Relaxed structures: Co3GaAl2

Films of Co3GaAl2 with (110) faces were cut to different thicknesses. Each has the bulk's composition, and bare surfaces. The in-plane lattice was held at the bulk's, and all atoms relaxed.

The (110) surface of Co3GaAl2 (P4/mmm), 4.0 Å film, spin-polarized, relaxed in PBEsol:
12
Lattice="8.4717 0 0 0 4.0026 0 0 0 15.0015" pbc="T T F"
Ga 4.236 0 6.19
Al 1.419 0 6.319
Al 7.052 0 6.319
Co 0 2.001 6.679
Co 2.873 2.001 6.706
Co 5.599 2.001 6.706
Co 0 0 8.322
Co 2.873 0 8.296
Co 5.599 0 8.296
Al 1.419 2.001 8.683
Al 7.052 2.001 8.683
Ga 4.236 2.001 8.811

The (110) surface of Co3GaAl2 (P4/mmm), 6.0 Å film, relaxed in PBEsol:
18
Lattice="8.4717 0 0 0 4.0026 0 0 0 17.0029" pbc="T T F"
Ga 4.236 0 6.308
Al 1.421 0 6.44
Al 7.051 0 6.44
Co 0 2.001 6.585
Co 2.85 2.001 6.589
Co 5.622 2.001 6.589
Co 0 0 8.501
Co 2.839 0 8.501
Co 5.633 0 8.501
Al 1.413 2.001 8.501
Ga 4.236 2.001 8.501
Al 7.059 2.001 8.501
Co 0 2.001 10.418
Co 2.85 2.001 10.413
Co 5.622 2.001 10.413
Al 1.421 0 10.563
Al 7.051 0 10.563
Ga 4.236 0 10.695

The (110) surface of Co3GaAl2 (P4/mmm), 8.0 Å film, relaxed in PBEsol:
24
Lattice="8.4717 0 0 0 4.0026 0 0 0 19.0044" pbc="T T F"
Ga 4.236 0 6.279
Al 1.422 0 6.413
Al 7.05 0 6.413
Co 0 2.001 6.592
Co 2.85 2.001 6.6
Co 5.621 2.001 6.6
Co 0 0 8.508
Co 2.828 0 8.504
Co 5.643 0 8.504
Al 1.411 2.001 8.51
Ga 4.236 2.001 8.517
Al 7.061 2.001 8.51
Al 1.411 0 10.494
Ga 4.236 0 10.488
Al 7.061 0 10.494
Co 0 2.001 10.497
Co 2.828 2.001 10.5
Co 5.643 2.001 10.5
Co 0 0 12.413
Co 2.85 0 12.404
Co 5.621 0 12.404
Al 1.422 2.001 12.592
Al 7.05 2.001 12.592
Ga 4.236 2.001 12.725
